Computed properties of Zr2SnB (R-3m)

Zr2SnB was built from Zr2GaC (R-3m) by replacing C by B, then replacing Ga by Sn.

Structure relaxed by r2SCAN in our DFT code. Also run on that structure: the hybrid HSE06 (our DFT code). Relaxed separately: PBEsol (GPAW) and PBEsol+SOC (our DFT code).

Computing times, on virtual CPUs of a shared AMD EPYC server
Method | k-points | One run
r2SCAN (our DFT code) | 12×12×12 | 34 s on 1 CPU
r2SCAN (GPAW) | 12×12×12 | not given
PBEsol (GPAW) | 12×12×12 | not given
PBEsol+SOC (our DFT code) | 12×12×12 | 83 s on 1 CPU
r2SCAN+rVV10 (our DFT code) | 12×12×12 | 24 s on 1 CPU
TASK (VASP) | 12×12×12 | not given
HISS (our DFT code) | 10×10×10 | 34 s on 6 CPUs
HSE06 (our DFT code) | 10×10×10 | 36 s on 6 CPUs
RPA@r2SCAN (VASP) | n/a | not given
One run is the wall time to compute the 4-atom cell from scratch, at fixed geometry with those k-points, plus any analysis of its bands, orbitals and charges, which differs between methods. The RPA's time for a cell covers about twenty starts of its program, on the primitive cell and several k-meshes, which count as one run.

The Fermi velocity is from interpolated bands, which at times puts it 10 to 20% too low. HSE06 tends to make a metal's bands too wide and its moments too large, so a GGA is often nearer to measurement. The density of states is a broadened average over interpolated bands, and can be 20% or more from the value at the Fermi level itself.

The crystal is trigonal, R-3m (No. 166, hexagonal axes), with a = 3.479 Å, c = 22.256 Å. Its sites are B 3b (0, 0, 1/2); Sn 3a (0, 0, 0); Zr 6c (0, 0, 0.2247).

Formation energy (eV/atom): r2SCAN gives −0.642, PBEsol gives −0.628, PBEsol+SOC gives −0.625
Volume per atom (Å³): r2SCAN gives 19.44, PBEsol gives 18.78, PBEsol+SOC gives 18.85
Density of states at E_F (states/eV per atom): r2SCAN gives 0.28, HSE06 gives 0.23, PBEsol gives 0.31, PBEsol+SOC gives 0.31
Mean Fermi velocity (10⁵ m/s): r2SCAN gives 6.1, HSE06 gives 7.0, PBEsol gives 5.7, PBEsol+SOC gives 5.6

It has no band gap in r2SCAN, and the states at the Fermi level are mainly Zr d. It has none in HISS or HSE06 either. With 15×15×15 k-points in place of 12×12×12, r2SCAN gives a mean Fermi velocity of 6.6 × 10⁵ m/s.

At 0 K, the machine-learned potential MACE-MPA-0 finds no imaginary vibration in a supercell of 64 atoms. The RPA's numerical error is about 5 meV per atom in a crystal with a clear gap and 15 in one without, or at times three times that, so it doesn't resolve smaller differences. In RPA@r2SCAN (VASP), at the r2SCAN geometry, this crystal's formation energy from the elements is −0.641 eV/atom.